Relaxed structures: NaNCO

In NaNCO, every Na atom was replaced by Li, K or Ag. Each began in the structure of NaNCO, and the atoms and the lattice relaxed within its symmetry.

NaNCO (R3m), relaxed in OFR2 (VASP):
{"group": "R3m", "cell": {"a": 3.542, "c": 15.025}, "sites": [["C", "3a", 0, 0, 0.0012], ["N", "3a", 0, 0, 0.9214], ["Na", "3a", 0, 0, 0.5038], ["O", "3a", 0, 0, 0.0836]]}

NaNCO (R3m), relaxed in vdW-DF-cx (SIESTA):
{"group": "R3m", "cell": {"a": 3.638, "c": 15.168}, "sites": [["C", "3a", 0, 0, 0.9988], ["N", "3a", 0, 0, 0.0791], ["Na", "3a", 0, 0, 0.4952], ["O", "3a", 0, 0, 0.9169]]}

LiNCO (R3m), relaxed in HSE06 (our DFT code):
{"group": "R3m", "cell": {"a": 3.278, "c": 14.249}, "sites": [["C", "3a", 0, 0, 0.0007], ["Li", "3a", 0, 0, 0.4897], ["N", "3a", 0, 0, 0.0835], ["O", "3a", 0, 0, 0.916]]}

LiNCO (R3m), relaxed in PBEsol (our DFT code):
{"group": "R3m", "cell": {"a": 3.236, "c": 14.249}, "sites": [["C", "3a", 0, 0, 0.9996], ["Li", "3a", 0, 0, 0.5094], ["N", "3a", 0, 0, 0.916], ["O", "3a", 0, 0, 0.085]]}

LiNCO (R3m), relaxed in LDA (VASP):
{"group": "R3m", "cell": {"a": 3.122, "c": 14.093}, "sites": [["C", "3a", 0, 0, 0.0004], ["Li", "3a", 0, 0, 0.5061], ["N", "3a", 0, 0, 0.9164], ["O", "3a", 0, 0, 0.087]]}

LiNCO (R3m), relaxed in OFR2 (VASP):
{"group": "R3m", "cell": {"a": 3.2, "c": 14.239}, "sites": [["C", "3a", 0, 0, 0.9998], ["Li", "3a", 0, 0, 0.4932], ["N", "3a", 0, 0, 0.0839], ["O", "3a", 0, 0, 0.9131]]}

LiNCO (R3m), relaxed in vdW-DF-cx (SIESTA):
{"group": "R3m", "cell": {"a": 3.229, "c": 14.39}, "sites": [["C", "3a", 0, 0, 0.9995], ["Li", "3a", 0, 0, 0.4933], ["N", "3a", 0, 0, 0.0839], ["O", "3a", 0, 0, 0.9133]]}

KNCO (R3m), relaxed in LDA (VASP):
{"group": "R3m", "cell": {"a": 3.965, "c": 15.839}, "sites": [["C", "3a", 0, 0, 0.0016], ["K", "3a", 0, 0, 0.5029], ["N", "3a", 0, 0, 0.9266], ["O", "3a", 0, 0, 0.0788]]}

KNCO (R3m), relaxed in OFR2 (VASP):
{"group": "R3m", "cell": {"a": 4.105, "c": 15.829}, "sites": [["C", "3a", 0, 0, 0.0015], ["K", "3a", 0, 0, 0.5033], ["N", "3a", 0, 0, 0.9255], ["O", "3a", 0, 0, 0.0797]]}

KNCO (R3m), relaxed in vdW-DF-cx (SIESTA):
{"group": "R3m", "cell": {"a": 4.149, "c": 15.791}, "sites": [["C", "3a", 0, 0, 0.0019], ["K", "3a", 0, 0, 0.5029], ["N", "3a", 0, 0, 0.9246], ["O", "3a", 0, 0, 0.0806]]}

AgNCO (R3m), relaxed in HSE06 (our DFT code):
{"group": "R3m", "cell": {"a": 3.8, "c": 15.414}, "sites": [["Ag", "3a", 0, 0, 0.5239], ["C", "3a", 0, 0, 0.9954], ["N", "3a", 0, 0, 0.9179], ["O", "3a", 0, 0, 0.0728]]}

AgNCO (R3m), relaxed in PBEsol (our DFT code):
{"group": "R3m", "cell": {"a": 3.669, "c": 15.191}, "sites": [["Ag", "3a", 0, 0, 0.4779], ["C", "3a", 0, 0, 0.004], ["N", "3a", 0, 0, 0.0835], ["O", "3a", 0, 0, 0.9246]]}

AgNCO (R3m), relaxed in LDA (VASP):
{"group": "R3m", "cell": {"a": 3.491, "c": 15.202}, "sites": [["Ag", "3a", 0, 0, 0.4845], ["C", "3a", 0, 0, 0.0022], ["N", "3a", 0, 0, 0.081], ["O", "3a", 0, 0, 0.9223]]}

AgNCO (R3m), relaxed in OFR2 (VASP):
{"group": "R3m", "cell": {"a": 3.649, "c": 15.144}, "sites": [["Ag", "3a", 0, 0, 0.518], ["C", "3a", 0, 0, 0.9971], ["N", "3a", 0, 0, 0.9169], ["O", "3a", 0, 0, 0.078]]}

AgNCO (R3m), relaxed in vdW-DF-cx (SIESTA) (doubtful: it relaxed to a cell whose proportions differ from the given one's by over 8%):
{"group": "R3m", "cell": {"a": 3.539, "c": 15.751}, "sites": [["Ag", "3a", 0, 0, 0.5151], ["C", "3a", 0, 0, 0.9982], ["N", "3a", 0, 0, 0.9202], ["O", "3a", 0, 0, 0.0765]]}

AgNCO (R3m), held on the lattice of NaNCO, relaxed in HSE06 (our DFT code):
{"group": "R3m", "cell": {"a": 3.651, "c": 15.064}, "sites": [["Ag", "3a", 0, 0, 0.4833], ["C", "3a", 0, 0, 0.0025], ["N", "3a", 0, 0, 0.0813], ["O", "3a", 0, 0, 0.9229]]}

AgNCO (R3m), held on the lattice of NaNCO, relaxed in PBEsol (our DFT code):
{"group": "R3m", "cell": {"a": 3.617, "c": 15.068}, "sites": [["Ag", "3a", 0, 0, 0.5193], ["C", "3a", 0, 0, 0.9969], ["N", "3a", 0, 0, 0.9168], ["O", "3a", 0, 0, 0.077]]}

AgNCO (R3m), held on the lattice of NaNCO, relaxed in r2SCAN (our DFT code):
{"group": "R3m", "cell": {"a": 3.58, "c": 15.06}, "sites": [["Ag", "3a", 0, 0, 0.5138], ["C", "3a", 0, 0, 0.9984], ["N", "3a", 0, 0, 0.9193], ["O", "3a", 0, 0, 0.0785]]}

AgNCO (R3m), held on the lattice of NaNCO, relaxed in LDA (VASP):
{"group": "R3m", "cell": {"a": 3.457, "c": 14.986}, "sites": [["Ag", "3a", 0, 0, 0.514], ["C", "3a", 0, 0, 0.9983], ["N", "3a", 0, 0, 0.9184], ["O", "3a", 0, 0, 0.0793]]}

AgNCO (R3m), held on the lattice of NaNCO, relaxed in OFR2 (VASP):
{"group": "R3m", "cell": {"a": 3.541, "c": 15.023}, "sites": [["Ag", "3a", 0, 0, 0.4858], ["C", "3a", 0, 0, 0.0018], ["N", "3a", 0, 0, 0.0823], ["O", "3a", 0, 0, 0.9201]]}

AgNCO (R3m), held on the lattice of NaNCO, relaxed in vdW-DF-cx (SIESTA):
{"group": "R3m", "cell": {"a": 3.638, "c": 15.168}, "sites": [["Ag", "3a", 0, 0, 0.5167], ["C", "3a", 0, 0, 0.9978], ["N", "3a", 0, 0, 0.9166], ["O", "3a", 0, 0, 0.079]]}
